Magnetic moments of GdPdGa (Pbcm)

The starting structure is that of CaPdAl (Pbcm), with Ca replaced by Gd, and Al replaced by Ga.

VASP relaxed the atoms and the lattice in PBE+U, with PBE PAW potentials (Ga_d, Pd, Gd), a 520 eV cutoff, Gaussian smearing of 0.1 eV, U = 6 eV on Gd f and 5×3×5 k-points along the computed cell's own vectors. The spins are collinear and spin–orbit coupling is left out, so no moment has an orbital part. An atom's moment is the part within a sphere round it, so the atoms' moments needn't add up to the cell's. In a test, a search of spin orders like the one below ended with antiparallel spins for three in four known antiferromagnets, and with parallel ones for seven in eight ferromagnets.

Computing times, on virtual CPUs of a shared Intel Xeon server
Method | k-points | Work | Runs | Total CPU time
PBE+U (VASP) | 5×3×5 | 1 cell of 12 atoms, relaxed | 7 | 11 h
A total includes any relaxation, mostly from another method's geometry, and further runs for band edges, spin states, other properties or references, whose cells and meshes can differ.

The PBE+U formation energy is against the pure elements, each relaxed by the same method, and has no fitted corrections. In a test on known compounds, such values lay typically 0.05 eV per atom from measured enthalpies, and over 0.18 in one case of ten. It doesn't show whether the crystal is stable against other compounds.

Property | Method and value
Net spin moment of the 12-atom cell | PBE+U gives 29.42 μB
Formation energy | PBE+U gives −0.783 eV/atom
Volume | PBE+U gives 20.51 Å³ per atom

In PBE+U the state given has parallel spins, and no gap or one of under 0.1 eV. Its spins started with sizes of 7 μB on Gd. The crystal was first relaxed from a start with parallel spins, and two other patterns of signs were then tried at that geometry. The first state is the one given. The nearest other had antiparallel spins that cancel, and lay 4 meV per atom of Gd above it. So small a difference leaves the true order open. The relaxation kept the symmetry of the atoms and their starting spins. Any distortions of under 0.02 Å were then averaged out.

The crystal is orthorhombic (Pbcm). Its 12-atom cell in JSON:
{"lattice_angstrom": [[5.487, 0.0, 0.0], [0.0, 7.9546, 0.0], [0.0, 0.0, 5.639]], "species": ["Ga", "Ga", "Ga", "Ga", "Pd", "Pd", "Pd", "Pd", "Gd", "Gd", "Gd", "Gd"], "fractional": [[0.1565, 0.25, 0.0], [0.1565, 0.25, 0.5], [0.8435, 0.75, 0.5], [0.8435, 0.75, 0.0], [0.1427, 0.9573, 0.25], [0.8573, 0.4573, 0.25], [0.1427, 0.5427, 0.75], [0.8573, 0.0427, 0.75], [0.3481, 0.6029, 0.25], [0.6519, 0.3971, 0.75], [0.3481, 0.8971, 0.75], [0.6519, 0.1029, 0.25]]}

Spin moments in μB, in the same order of atoms:
PBE+U: −0.01 −0.01 −0.01 −0.01 0.00 0.00 0.00 0.00 6.96 6.96 6.96 6.96